Relaxed structures: LiBeN

Films of LiBeN with (001) faces were cut to different thicknesses. Each has the bulk's composition, and bare surfaces. The in-plane lattice was held at the bulk's, and all atoms relaxed.

LiBeN (P21/c), relaxed in N12 (VASP):
{"group": "P2_1/c", "cell": {"a": 4.491, "b": 4.689, "c": 5.739, "beta": 125.07}, "sites": [["Be", "4e", 0.417, 0.1067, 0.1062], ["Li", "4e", 0.1773, 0.5442, 0.9119], ["N", "4e", 0.3484, 0.1965, 0.8]]}

LiBeN (P21/c), relaxed in r2SCAN+D3(BJ)-ATM (our DFT code):
{"group": "P2_1/c", "cell": {"a": 4.488, "b": 4.696, "c": 5.766, "beta": 125.27}, "sites": [["Be", "4e", 0.417, 0.1065, 0.1064], ["Li", "4e", 0.1768, 0.5431, 0.9127], ["N", "4e", 0.3466, 0.1967, 0.7999]]}

The (001) surface of LiBeN (P21/c), 4.7 Å film, relaxed in HSE06 (our DFT code):
12
Lattice="4.5076 0 0 0 4.711 0 0 0 17.2477" pbc="T T F"
Li 1.851 2.101 6.498
N 1.061 3.712 6.648
Be 0.439 0.269 7.078
Li 4.374 2.736 7.818
Be 1.871 4.22 7.993
N 0.992 1.095 8.257
N 2.851 3.45 8.991
Be 1.972 1.865 9.255
Li 3.977 0.381 9.429
Be 3.404 2.624 10.17
N 2.782 1.356 10.6
Li 1.992 4.456 10.749

The (001) surface of LiBeN (P21/c), 4.7 Å film, relaxed in PBEsol (our DFT code):
12
Lattice="4.5127 0 0 0 4.7086 0 0 0 17.2477" pbc="T T F"
Li 1.851 2.083 6.486
N 1.056 3.714 6.643
Be 0.392 0.264 7.097
Li 4.374 2.729 7.809
Be 1.877 4.239 7.985
N 0.986 1.098 8.27
N 2.861 3.452 8.978
Be 1.971 1.884 9.263
Li 3.987 0.375 9.439
Be 3.455 2.618 10.151
N 2.792 1.36 10.604
Li 1.997 4.437 10.762

The (001) surface of LiBeN (P21/c), 4.7 Å film, relaxed in r2SCAN (our DFT code):
12
Lattice="4.515 0 0 0 4.7222 0 0 0 17.2477" pbc="T T F"
Li 1.861 2.104 6.455
N 1.062 3.724 6.643
Be 0.433 0.272 7.08
Li 4.381 2.738 7.81
Be 1.879 4.233 7.989
N 0.992 1.096 8.262
N 2.858 3.457 8.985
Be 1.971 1.872 9.259
Li 3.984 0.377 9.437
Be 3.417 2.633 10.168
N 2.787 1.363 10.605
Li 1.989 4.465 10.793

The (001) surface of LiBeN (P21/c), 4.7 Å film, relaxed in N12 (VASP):
12
Lattice="4.4951 0 0 0 4.6928 0 0 0 17.2477" pbc="T T F"
Li 1.862 2.085 6.501
N 1.059 3.698 6.649
Be 0.43 0.269 7.085
Li 4.362 2.723 7.822
Be 1.87 4.217 7.99
N 1.001 1.087 8.26
N 2.832 3.433 8.987
Be 1.963 1.87 9.258
Li 3.966 0.376 9.426
Be 3.403 2.616 10.163
N 2.774 1.352 10.598
Li 1.97 4.431 10.746

The (001) surface of LiBeN (P21/c), 4.7 Å film, relaxed in r2SCAN+D3(BJ)-ATM (our DFT code):
12
Lattice="4.4883 0 0 0 4.6968 0 0 0 17.2477" pbc="T T F"
Li 1.857 2.085 6.455
N 1.058 3.706 6.638
Be 0.417 0.271 7.082
Li 4.355 2.722 7.809
Be 1.869 4.217 7.987
N 0.981 1.09 8.266
N 2.846 3.438 8.981
Be 1.959 1.868 9.261
Li 3.96 0.374 9.439
Be 3.41 2.619 10.166
N 2.769 1.357 10.61
Li 1.97 4.433 10.792

The (001) surface of LiBeN (P21/c), 7.1 Å film, relaxed in HSE06 (our DFT code):
18
Lattice="4.5076 0 0 0 4.711 0 0 0 19.6094" pbc="T T F"
Li 1.797 2.008 6.402
N 0.988 3.618 6.619
Be 0.413 0.164 7.156
Li 4.393 2.614 7.894
Be 1.907 4.059 7.889
N 1.032 0.955 8.335
N 2.828 3.319 8.941
Be 2.05 1.879 9.209
Li 3.918 0.201 9.475
Li 1.596 4.51 10.134
Be 3.464 2.832 10.401
N 2.685 1.392 10.668
N 4.482 3.756 11.275
Be 3.607 0.652 11.72
Li 1.12 2.097 11.716
Be 0.593 4.547 12.454
N 0.018 1.093 12.991
Li 3.717 2.703 13.208

The (001) surface of LiBeN (P21/c), 7.1 Å film, relaxed in PBEsol (our DFT code):
18
Lattice="4.5127 0 0 0 4.7086 0 0 0 19.6094" pbc="T T F"
Li 1.791 1.971 6.394
N 0.976 3.599 6.615
Be 0.365 0.143 7.167
Li 4.391 2.594 7.893
Be 1.906 4.065 7.878
N 1.026 0.942 8.339
N 2.835 3.32 8.939
Be 2.041 1.88 9.208
Li 3.922 0.21 9.478
Li 1.598 4.498 10.131
Be 3.479 2.829 10.401
N 2.685 1.389 10.671
N 4.494 3.766 11.271
Be 3.614 0.644 11.732
Li 1.129 2.114 11.716
Be 0.642 4.566 12.443
N 0.031 1.11 12.995
Li 3.729 2.738 13.215

The (001) surface of LiBeN (P21/c), 7.1 Å film, relaxed in r2SCAN (our DFT code):
18
Lattice="4.515 0 0 0 4.7222 0 0 0 19.6094" pbc="T T F"
Li 1.808 2.017 6.338
N 0.992 3.632 6.607
Be 0.414 0.171 7.153
Li 4.401 2.618 7.883
Be 1.917 4.065 7.88
N 1.027 0.956 8.342
N 2.833 3.326 8.939
Be 2.049 1.886 9.209
Li 3.925 0.204 9.475
Li 1.598 4.518 10.134
Be 3.474 2.836 10.401
N 2.69 1.396 10.67
N 4.496 3.766 11.268
Be 3.606 0.657 11.73
Li 1.122 2.104 11.727
Be 0.594 4.551 12.456
N 0.016 1.09 13.002
Li 3.715 2.705 13.271

The (001) surface of LiBeN (P21/c), 7.1 Å film, relaxed in N12 (VASP):
18
Lattice="4.4951 0 0 0 4.6928 0 0 0 19.6094" pbc="T T F"
Li 1.813 1.989 6.418
N 0.991 3.602 6.625
Be 0.406 0.163 7.163
Li 4.385 2.602 7.901
Be 1.907 4.058 7.892
N 1.04 0.947 8.339
N 2.818 3.306 8.943
Be 2.042 1.875 9.21
Li 3.908 0.208 9.473
Li 1.591 4.485 10.137
Be 3.457 2.818 10.4
N 2.68 1.387 10.667
N 4.458 3.746 11.27
Be 3.591 0.635 11.718
Li 1.113 2.091 11.709
Be 0.597 4.529 12.447
N 0.012 1.091 12.984
Li 3.685 2.704 13.192

The (001) surface of LiBeN (P21/c), 7.1 Å film, relaxed in r2SCAN+D3(BJ)-ATM (our DFT code):
18
Lattice="4.4883 0 0 0 4.6968 0 0 0 19.6094" pbc="T T F"
Li 1.799 1.994 6.35
N 0.98 3.61 6.608
Be 0.389 0.167 7.159
Li 4.371 2.6 7.889
Be 1.9 4.051 7.882
N 1.011 0.948 8.347
N 2.817 3.311 8.939
Be 2.032 1.876 9.211
Li 3.902 0.206 9.479
Li 1.588 4.49 10.131
Be 3.458 2.82 10.398
N 2.673 1.386 10.67
N 4.479 3.748 11.263
Be 3.59 0.646 11.727
Li 1.119 2.097 11.721
Be 0.613 4.53 12.45
N 0.022 1.086 13.001
Li 3.691 2.702 13.259

The (001) surface of LiBeN (P21/c), 9.4 Å film, relaxed in HSE06 (our DFT code):
24
Lattice="4.5076 0 0 0 4.711 0 0 0 21.9712" pbc="T T F"
Li 1.853 2.106 6.427
N 0.983 3.686 6.613
Be 0.428 0.246 7.135
Li 4.404 2.675 7.873
Be 1.89 4.125 7.9
N 1.04 1.006 8.344
N 2.825 3.354 8.91
Be 2.058 1.919 9.226
Li 3.927 0.248 9.432
Li 1.601 4.551 10.219
Be 3.497 2.893 10.328
N 2.734 1.458 10.706
N 4.45 3.813 11.265
Be 3.687 0.537 11.644
Li 1.076 2.195 11.753
Li 3.257 2.603 12.54
Be 0.618 4.275 12.745
N 4.359 0.999 13.061
N 1.636 3.361 13.628
Li 2.78 0.32 14.098
Be 0.787 1.77 14.072
Be 2.248 2.601 14.836
N 1.693 1.33 15.358
Li 0.823 4.462 15.544

The (001) surface of LiBeN (P21/c), 9.4 Å film, relaxed in PBEsol (our DFT code):
24
Lattice="4.5127 0 0 0 4.7086 0 0 0 21.9712" pbc="T T F"
Li 1.844 2.078 6.415
N 0.972 3.679 6.605
Be 0.379 0.236 7.14
Li 4.396 2.666 7.865
Be 1.886 4.14 7.887
N 1.027 1.004 8.346
N 2.828 3.363 8.904
Be 2.046 1.927 9.223
Li 3.924 0.264 9.429
Li 1.6 4.541 10.221
Be 3.51 2.892 10.321
N 2.732 1.46 10.703
N 4.46 3.815 11.268
Be 3.682 0.538 11.651
Li 1.08 2.187 11.75
Li 3.268 2.619 12.542
Be 0.633 4.281 12.748
N 4.364 1.009 13.068
N 1.652 3.358 13.626
Li 2.796 0.312 14.107
Be 0.794 1.786 14.084
Be 2.301 2.59 14.831
N 1.707 1.324 15.367
Li 0.836 4.432 15.556

The (001) surface of LiBeN (P21/c), 9.4 Å film, relaxed in r2SCAN (our DFT code):
24
Lattice="4.515 0 0 0 4.7222 0 0 0 21.9712" pbc="T T F"
Li 1.861 2.112 6.353
N 0.987 3.7 6.598
Be 0.428 0.251 7.13
Li 4.411 2.677 7.858
Be 1.9 4.132 7.887
N 1.037 1.005 8.347
N 2.831 3.361 8.904
Be 2.06 1.925 9.222
Li 3.93 0.251 9.426
Li 1.6 4.56 10.216
Be 3.506 2.898 10.325
N 2.739 1.461 10.705
N 4.457 3.822 11.266
Be 3.69 0.537 11.647
Li 1.081 2.199 11.756
Li 3.266 2.612 12.545
Be 0.621 4.286 12.749
N 4.365 1 13.067
N 1.644 3.366 13.624
Li 2.784 0.316 14.113
Be 0.781 1.771 14.084
Be 2.253 2.612 14.841
N 1.694 1.338 15.373
Li 0.82 4.474 15.618

The (001) surface of LiBeN (P21/c), 9.4 Å film, relaxed in N12 (VASP):
24
Lattice="4.4951 0 0 0 4.6928 0 0 0 21.9712" pbc="T T F"
Li 1.87 2.083 6.45
N 0.992 3.67 6.623
Be 0.425 0.245 7.145
Li 4.397 2.663 7.881
Be 1.894 4.124 7.905
N 1.051 0.999 8.351
N 2.819 3.343 8.915
Be 2.051 1.916 9.233
Li 3.918 0.258 9.432
Li 1.6 4.522 10.222
Be 3.495 2.881 10.326
N 2.728 1.452 10.708
N 4.436 3.799 11.263
Be 3.669 0.534 11.645
Li 1.069 2.176 11.749
Li 3.246 2.604 12.54
Be 0.618 4.263 12.738
N 4.345 0.997 13.056
N 1.618 3.346 13.62
Li 2.767 0.317 14.09
Be 0.775 1.777 14.066
Be 2.244 2.591 14.826
N 1.677 1.324 15.348
Li 0.799 4.43 15.521

The (001) surface of LiBeN (P21/c), 9.4 Å film, relaxed in r2SCAN+D3(BJ)-ATM (our DFT code):
24
Lattice="4.4883 0 0 0 4.6968 0 0 0 21.9712" pbc="T T F"
Li 1.848 2.094 6.366
N 0.971 3.68 6.603
Be 0.398 0.249 7.14
Li 4.377 2.661 7.869
Be 1.878 4.118 7.893
N 1.014 0.999 8.357
N 2.809 3.347 8.909
Be 2.036 1.916 9.229
Li 3.902 0.254 9.436
Li 1.586 4.53 10.218
Be 3.487 2.88 10.324
N 2.716 1.451 10.707
N 4.437 3.8 11.264
Be 3.667 0.532 11.648
Li 1.078 2.182 11.754
Li 3.251 2.602 12.535
Be 0.629 4.265 12.742
N 4.344 0.999 13.063
N 1.651 3.347 13.614
Li 2.776 0.313 14.102
Be 0.787 1.77 14.078
Be 2.267 2.597 14.831
N 1.694 1.332 15.369
Li 0.817 4.442 15.605

The (001) surface of LiBeN (P21/c), 11.8 Å film, relaxed in HSE06 (our DFT code):
30
Lattice="4.5076 0 0 0 4.711 0 0 0 24.3329" pbc="T T F"
Li 1.85 2.054 6.423
N 0.982 3.636 6.615
Be 0.428 0.194 7.143
Li 4.409 2.624 7.881
Be 1.895 4.072 7.896
N 1.047 0.954 8.348
N 2.827 3.303 8.911
Be 2.066 1.869 9.227
Li 3.935 0.193 9.446
Li 1.611 4.508 10.198
Be 3.494 2.847 10.333
N 2.741 1.412 10.716
N 4.456 3.78 11.237
Be 3.697 0.5 11.66
Li 1.088 2.151 11.722
Li 3.259 2.56 12.611
Be 0.65 4.211 12.673
N 4.398 0.931 13.096
N 1.606 3.299 13.617
Be 0.853 1.864 14
Li 2.736 0.203 14.135
Li 0.411 4.518 14.886
Be 2.28 2.842 15.106
N 1.52 1.408 15.422
N 3.299 3.757 15.985
Be 2.451 0.639 16.437
Li 4.445 2.087 16.452
Be 3.918 4.517 17.19
N 3.364 1.075 17.718
Li 2.496 2.657 17.909

The (001) surface of LiBeN (P21/c), 11.8 Å film, relaxed in PBEsol (our DFT code):
30
Lattice="4.5127 0 0 0 4.7086 0 0 0 24.3329" pbc="T T F"
Li 1.837 2.019 6.408
N 0.964 3.619 6.603
Be 0.373 0.175 7.145
Li 4.397 2.605 7.873
Be 1.884 4.078 7.88
N 1.027 0.942 8.348
N 2.822 3.302 8.902
Be 2.047 1.867 9.221
Li 3.926 0.2 9.441
Li 1.602 4.489 10.196
Be 3.499 2.838 10.326
N 2.731 1.404 10.711
N 4.461 3.772 11.237
Be 3.688 0.494 11.664
Li 1.084 2.133 11.713
Li 3.268 2.575 12.619
Be 0.664 4.214 12.669
N 4.404 0.936 13.096
N 1.621 3.305 13.622
Be 0.853 1.871 14.007
Li 2.749 0.22 14.137
Li 0.426 4.509 14.892
Be 2.304 2.842 15.112
N 1.529 1.407 15.431
N 3.324 3.767 15.985
Be 2.467 0.631 16.453
Li 4.467 2.103 16.46
Be 3.979 4.533 17.188
N 3.388 1.09 17.73
Li 2.514 2.69 17.925

The (001) surface of LiBeN (P21/c), 11.8 Å film, relaxed in r2SCAN (our DFT code):
30
Lattice="4.515 0 0 0 4.7222 0 0 0 24.3329" pbc="T T F"
Li 1.859 2.06 6.345
N 0.987 3.648 6.596
Be 0.429 0.198 7.133
Li 4.417 2.625 7.862
Be 1.905 4.078 7.88
N 1.044 0.951 8.348
N 2.832 3.309 8.901
Be 2.068 1.873 9.218
Li 3.938 0.195 9.437
Li 1.609 4.515 10.192
Be 3.502 2.851 10.327
N 2.745 1.414 10.711
N 4.462 3.788 11.236
Be 3.701 0.501 11.659
Li 1.089 2.152 11.718
Li 3.265 2.57 12.615
Be 0.652 4.222 12.673
N 4.406 0.934 13.097
N 1.608 3.308 13.622
Be 0.852 1.871 14.006
Li 2.744 0.207 14.141
Li 0.415 4.527 14.895
Be 2.286 2.849 15.115
N 1.522 1.413 15.432
N 3.31 3.771 15.985
Be 2.449 0.644 16.453
Li 4.452 2.098 16.471
Be 3.925 4.524 17.2
N 3.367 1.074 17.737
Li 2.495 2.662 17.988

The (001) surface of LiBeN (P21/c), 11.8 Å film, relaxed in N12 (VASP):
30
Lattice="4.4951 0 0 0 4.6928 0 0 0 24.3329" pbc="T T F"
Li 1.856 2.025 6.439
N 0.987 3.617 6.629
Be 0.42 0.187 7.162
Li 4.401 2.606 7.895
Be 1.9 4.067 7.904
N 1.056 0.943 8.362
N 2.82 3.289 8.92
Be 2.06 1.862 9.236
Li 3.927 0.199 9.456
Li 1.61 4.476 10.203
Be 3.491 2.832 10.336
N 2.736 1.403 10.721
N 4.442 3.762 11.24
Be 3.68 0.496 11.668
Li 1.081 2.128 11.719
Li 3.254 2.565 12.614
Be 0.655 4.197 12.665
N 4.388 0.931 13.093
N 1.598 3.29 13.611
Be 0.844 1.861 13.997
Li 2.724 0.216 14.13
Li 0.408 4.494 14.877
Be 2.274 2.831 15.096
N 1.515 1.404 15.413
N 3.278 3.75 15.971
Be 2.435 0.626 16.429
Li 4.429 2.086 16.437
Be 3.914 4.506 17.17
N 3.347 1.076 17.704
Li 2.479 2.668 17.894

The (001) surface of LiBeN (P21/c), 11.8 Å film, relaxed in r2SCAN+D3(BJ)-ATM (our DFT code):
30
Lattice="4.4883 0 0 0 4.6968 0 0 0 24.3329" pbc="T T F"
Li 1.838 2.041 6.364
N 0.962 3.628 6.606
Be 0.391 0.195 7.149
Li 4.375 2.608 7.878
Be 1.876 4.064 7.891
N 1.013 0.945 8.363
N 2.803 3.294 8.911
Be 2.036 1.864 9.231
Li 3.903 0.197 9.452
Li 1.589 4.486 10.198
Be 3.476 2.833 10.331
N 2.715 1.403 10.718
N 4.437 3.764 11.237
Be 3.671 0.494 11.665
Li 1.08 2.135 11.723
Li 3.248 2.562 12.61
Be 0.657 4.202 12.668
N 4.38 0.932 13.095
N 1.613 3.294 13.614
Be 0.852 1.864 14.002
Li 2.739 0.211 14.135
Li 0.425 4.499 14.881
Be 2.292 2.833 15.102
N 1.525 1.403 15.422
N 3.315 3.752 15.97
Be 2.452 0.633 16.441
Li 4.442 2.089 16.455
Be 3.937 4.501 17.184
N 3.366 1.068 17.727
Li 2.49 2.656 17.969
